Computed properties of ReCrB2 (Amm2)

ReCrB2 was derived from WCrB2 (Amm2) by replacing W by Re.

How was it computed?
We optimised the atoms and lattice with plane-wave r2SCAN in our DFT code, keeping the symmetry. For comparison we relaxed it with the hybrid HSE06 (our DFT code) and PBEsol (our DFT code).

Computing times, on virtual CPUs of a shared AMD EPYC server
Method | k-points | One run
r2SCAN (our DFT code) | 13×14×14 | 66 s on 1 CPU
r2SCAN (VASP) | 13×14×14 | not given
PBEsol (our DFT code) | 13×14×14 | 39 s on 1 CPU
TPSS (VASP) | 13×14×14 | not given
OFR2 (VASP) | 13×14×14 | not given
HSE06 (our DFT code) | 11×11×11 | 40 s on 4 CPUs
HISS (our DFT code) | 11×11×11 | 51 s on 4 CPUs
RPA@r2SCAN (VASP) | n/a | not given
PBEsol+DMFT (w2dynamics) | 16×16×16 | not given
One run is the wall time to compute the 4-atom cell from scratch, at fixed geometry with those k-points, plus any analysis of its bands, orbitals and charges, which differs between methods. The RPA's time for a cell covers about twenty starts of its program, on the primitive cell and several k-meshes, which count as one run. DMFT's k-points and times are for primitive cells, which can have fewer atoms, and one run covers its bands and all the iterations of its loop.

The properties listed below are for a state with no moment on Cr. HSE06 tends to make a metal's bands too wide and its moments too large, so a GGA is often nearer to measurement. The density of states is a broadened average over interpolated bands, and can be 20% or more from the value at the Fermi level itself.

Where are the atoms?
The crystal is orthorhombic, Amm2 (No. 38), with a = 2.975 Å, b = 2.994 Å, c = 8.187 Å. Its sites are B 2a (0, 0, 0.282), 2b (1/2, 0, 0.409); Cr 2b (1/2, 0, 0.716); Re 2a (0, 0, 0.998).

What does the calculation predict?
Property | Method and value
Formation energy (eV/atom) | r2SCAN gives −0.305, HSE06 gives −0.114, PBEsol gives −0.401
Volume per atom (Å³) | r2SCAN gives 9.11, HSE06 gives 8.99, PBEsol gives 9.04
Bulk modulus (GPa) | HSE06 gives 362, PBEsol gives 351
Density of states at E_F (states/eV per atom) | r2SCAN gives 0.57, HSE06 gives 0.42, PBEsol gives 0.60
Shear modulus (GPa) | HSE06 gives 199, PBEsol gives 194
Debye temperature from elasticity (K) | HSE06 gives 648, PBEsol gives 641

It has no band gap in r2SCAN, and the states at the Fermi level are mainly Cr d and Re d. It has none in HSE06 or HISS either. Dynamical mean-field theory (PBEsol+DMFT in w2dynamics; U = 4.5 eV and J = 0.7 eV on Cr d) describes the paramagnet at 600 K. Such results depend on U and J. The paramagnet is a Fermi liquid. It has a mass enhancement of 1.3 and no large unscreened d moment.

What is known of its stability?
At 0 K, r2SCAN finds no imaginary vibration at the zone centre, though the machine-learned potential PET-OMat-S finds it unstable, with imaginary vibration in a supercell of 64 atoms (down to 62i cm⁻¹). The RPA's numerical error is about 5 meV per atom in a crystal with a clear gap and 15 in one without, or at times three times that, so it doesn't resolve smaller differences. Its formation energies count from magnetic elements whose own energies can be 0.1 to 0.2 eV per atom off. In RPA@r2SCAN (VASP), at the r2SCAN geometry, this crystal's formation energy from the elements is −0.334 eV/atom.